Orthorhombic Cd2Ge2SSeTe2 from first principles

This crystal was built from Cd4SSeTe2 (Pmm2; itself made from Cd2SeTe by substitution) by replacing 50% of the Cd by Zn in an ordered pattern, then replacing Zn by Ge.

VASP relaxed the cell in r2SCAN, with PBE PAW potentials (S, Ge_d, Se, Cd, Te), a 500 eV cutoff, Gaussian smearing of 0.1 eV. A copy was also relaxed with PBE (Quantum ESPRESSO) and the machine-learned potential PET-OMat-S.

Computing times, on virtual CPUs of a shared server
Method | k-points | One run
r2SCAN (VASP) | 9×4×6 | not given
r2SCAN (GPAW) | 9×4×6 | 3.3 min on 8 CPUs
PBE (Quantum ESPRESSO) | 9×4×6 | not given
PET-OMat-S | n/a | under 1 s on 1 CPU
One run is the wall time to compute the 8-atom cell from scratch, at fixed geometry with those k-points, plus any analysis of its bands, orbitals and charges, which differs between methods.

The cell's proportions changed by 71% as it relaxed. A machine-learned potential finds that this structure, once disturbed, distorts and gains at least 14 meV per atom. The density of states is a broadened average over interpolated bands, and can be 20% or more from the value at the Fermi level itself. The formation energy's elemental references include the S8 molecule.

Orthorhombic, Pmm2 (No. 25), with a = 5.446 Å, b = 8.413 Å, c = 4.562 Å
S 1d (1/2, 1/2, 0.093)
Se 1c (1/2, 0, 0.104)
Ge 1a (0, 0, 0.122), 1b (0, 1/2, 0.117)
Cd 2h (1/2, 0.256, 0.762)
Te 2g (0, 0.251, 0.520)

At 0 K, PET-OMat-S finds it unstable, with imaginary vibration at the zone centre (down to 177i cm⁻¹).

Property | r2SCAN | PBE | PET-OMat-S
Formation energy (eV/atom) | −0.308 | −0.267 | −0.269
Volume per atom (Å³) | 26.13 | 26.73 | 27.18
Density of states at E_F (states/eV per atom) | 0.01 | 0.03 | n/a

It has no band gap in r2SCAN.